Relaxed structures: BaRuO4F

In BaRuO4F, one O atom in 16 (site 3 of 3) was replaced by N or S. All runs used one cell of 28 atoms, in which the atoms and the lattice relaxed.

N substituting for O (site 3 of 3) in BaRuO4F (C2/m), 1 in 16, spin-polarized, relaxed in PBEsol:
28
Lattice="0.2012 -8.2682 -0.2058 -3.3943 4.0342 -6.98 10.4551 -0.2475 -0.1127" pbc="T T T"
Ba -1.393 -4.302 -6.379
Ba 3.725 -0.345 -6.347
O 3.849 -3.09 -6.201
F 6.713 -4.963 -6.083
O -1.66 -1.577 -6.006
O -1.536 1.18 -5.973
F 1.374 -0.727 -5.932
N 3.436 2.467 -5.824
O 1.324 -4.356 -5.733
O 6.436 -0.363 -5.676
Ru 3.013 -4.397 -5.398
Ru -2.333 -0.178 -5.244
O 3.285 -4.37 -3.699
O 8.371 -0.453 -3.661
O -1.131 -3.98 -3.628
O 3.995 -0.078 -3.615
Ru 9.591 -4.274 -2.049
Ru 4.255 -0.087 -1.92
O 0.815 -4.071 -1.58
O 5.943 -0.16 -1.619
F 5.886 -3.786 -1.371
O 3.824 -6.953 -1.333
O 8.796 -5.652 -1.348
O 8.9 -2.901 -1.248
O 3.412 -1.434 -1.221
F 0.565 0.492 -1.208
Ba 3.541 -4.217 -0.977
Ba 8.671 -0.164 -0.909
